Triclinic Ag2CuPO4 from first principles

The starting structure is a calculated one from the Alexandria database (agm004763803).

VASP relaxed the cell in HSE06, with PBE PAW potentials (O, P, Cu, Ag), a 520 eV cutoff, Gaussian smearing of 0.02 eV, 25% exact exchange screened at 0.2 1/Å, and energies, forces and stresses corrected to twice the k-points along each axis by r2SCAN's change. A copy was also relaxed with r2SCAN (VASP) and the machine-learned potential SevenNet-l3i5.

Computing times, on virtual CPUs of a shared Intel Xeon server
Method | k-points | One run
HSE06 (VASP) | 3×3×3 | 5.9 min on 6 CPUs
r2SCAN (VASP) | 6×5×6 | 3.8 min on 4 CPUs
LAK (VASP) | 6×5×6 | 10 min on 2 CPUs
ωB97X (VASP) | 3×3×3 | 4 min on 6 CPUs
SevenNet-l3i5 | n/a | under 1 s on 1 CPU
One run is the wall time to compute the 8-atom cell from scratch, at fixed geometry with those k-points, plus any analysis of its bands, orbitals and charges, which differs between methods. Semilocal runs correct the energies, forces and stresses of HSE06 (VASP) for a coarse k-mesh, and a single run's time leaves them out.

The formation energy's elemental references include orthorhombic P. The HSE06 k-mesh is coarse, which can put its gap about 0.05 eV off.

{"space_group": "P1 (No. 1)", "abc_angstrom": [4.923, 4.939, 5.481], "angles": [63.62, 64.44, 86.44], "sites": [["O", "1a", 0.0016, 0.4651, 0.3411], ["O", "1a", 0.4468, 0.3534, 0.7081], ["O", "1a", 0.6228, 0.2146, 0.2776], ["O", "1a", 0.7554, 0.9246, 0.7145], ["P", "1a", 0.7031, 0.2433, 0.5078], ["Cu", "1a", 0.4091, 0.6094, 0.0245], ["Ag", "1a", 0.9887, 0.007, 0.0005], ["Ag", "1a", 0.2401, 0.7856, 0.4973]]}

Property | HSE06 | r2SCAN | SevenNet-l3i5
Band gap (eV) | 1.67 | 0.62 | n/a
Formation energy (eV/atom) | −1.243 | −1.286 | −1.081
Volume per atom (Å³) | 13.29 | 12.71 | 13.41
Bulk modulus (GPa) | n/a | n/a | 64
Harmonic-mean electron mass (m_e) | 0.633 | 0.934 | n/a

In HSE06 the gap is indirect. ωB97X typically makes a semiconductor's gap 4.2 eV too wide. The hybrid ωB97X in the program VASP disagrees on the band gap, giving 6.74 eV.

At 0 K, SevenNet-l3i5 finds no imaginary vibration in a supercell of 64 atoms.